ZrPd4Zn5 (P4/mmm)

The starting structure is a calculated one from the Alexandria database (agm006043228).

We optimised the atoms and lattice with plane-wave r2SCAN in our DFT code, keeping the symmetry. For comparison we relaxed it with PBEsol (our DFT code) and the machine-learned potential MACE-MPA-0.

Computing times, on virtual CPUs of a shared AMD EPYC server
Method | k-points | One run
r2SCAN (our DFT code) | 10×10×2 | 51 s on 1 CPU
r2SCAN (VASP) | 10×10×2 | not given
PBEsol (our DFT code) | 10×10×2 | 36 s on 1 CPU
r2SCAN+SOC (our DFT code) | 10×10×2 | 66 s on 2 CPUs
HSE06 (our DFT code) | 10×10×2 | 76 s on 6 CPUs
HSE12s (our DFT code) | 10×10×2 | 44 s on 6 CPUs
MACE-MPA-0 | n/a | under 1 s on 1 CPU
One run is the wall time to compute the 10-atom cell from scratch, at fixed geometry with those k-points, plus any analysis of its bands, orbitals and charges, which differs between methods.

The density of states is a broadened average over interpolated bands, and can be 20% or more from the value at the Fermi level itself.

The crystal is tetragonal (P4/mmm). Its primitive cell in extended XYZ format, in Å:
10
Lattice="3.0823 0 0 0 3.0823 0 0 0 15.547" pbc="T T T"
Zn 1.541 1.541 7.773
Zn 1.541 1.541 1.906
Zn 1.541 1.541 13.641
Zn 1.541 1.541 4.808
Zn 1.541 1.541 10.739
Zr 0 0 0
Pd 0 0 3.35
Pd 0 0 12.197
Pd 0 0 6.297
Pd 0 0 9.25

Formation energy (eV/atom): r2SCAN gives −0.527, PBEsol gives −0.510, MACE-MPA-0 gives −0.506
Volume per atom (Å³): r2SCAN gives 14.77, PBEsol gives 14.49, MACE-MPA-0 gives 15.28
Density of states at E_F (states/eV per atom): r2SCAN gives 0.38, PBEsol gives 0.41
Highest phonon at Γ (cm⁻¹): PBEsol gives 213, MACE-MPA-0 gives 169

It has no band gap in r2SCAN. It has none in HSE06 or HSE12s either.

At 0 K, PBEsol finds it unstable against strain.